Relaxed structures: HgGeNAs

Films of HgGeNAs with (11-20) faces were cut to different thicknesses. Each has the bulk's composition, and bare surfaces. Indices refer to the conventional cell of the ordered crystal (P3m1). The in-plane lattice was held at the bulk's, and all atoms relaxed.

The (11-20) surface of HgGeNAs (P3m1), 3.9 Å film, relaxed in PBE (Quantum ESPRESSO):
8
Lattice="6.4384 0 0 0 6.6715 0 0 0 14.9266" pbc="T T F"
As 4.021 5.298 6.064
N 1.222 3.492 6.836
Hg 6.337 5.529 7.055
Ge 2.92 3.472 7.247
Ge 2.92 0.136 7.679
Hg 6.337 2.193 7.871
N 1.222 0.156 8.09
As 4.021 1.962 8.863

The (11-20) surface of HgGeNAs (P3m1), 5.8 Å film, relaxed in PBE (Quantum ESPRESSO):
12
Lattice="6.4384 0 0 0 6.6715 0 0 0 16.8531" pbc="T T F"
As 3.889 5.813 6.206
N 1.161 3.421 6.723
Ge 2.896 3.645 6.769
Hg 6.306 5.185 6.777
Hg 0.454 1.973 8.427
As 4.115 2.173 8.427
N 1.073 6.526 8.427
Ge 2.914 6.571 8.427
N 1.161 3.421 10.131
Ge 2.896 3.645 10.084
Hg 6.306 5.185 10.077
As 3.889 5.813 10.647

The (11-20) surface of HgGeNAs (P3m1), 7.7 Å film, relaxed in PBE (Quantum ESPRESSO):
16
Lattice="6.4384 0 0 0 6.6715 0 0 0 18.7797" pbc="T T F"
As 3.852 5.728 6.18
N 1.09 3.583 6.74
Ge 2.854 3.635 6.859
Hg 6.209 5.416 7.113
Hg 0.553 1.882 7.88
Ge 2.882 6.595 8.347
As 4.08 2.164 8.456
N 1.041 6.579 8.542
N 1.041 3.243 10.238
As 4.08 5.499 10.323
Ge 2.882 3.26 10.433
Hg 0.553 5.217 10.9
Hg 6.209 2.08 11.667
Ge 2.854 0.299 11.921
N 1.09 0.248 12.039
As 3.852 2.392 12.6
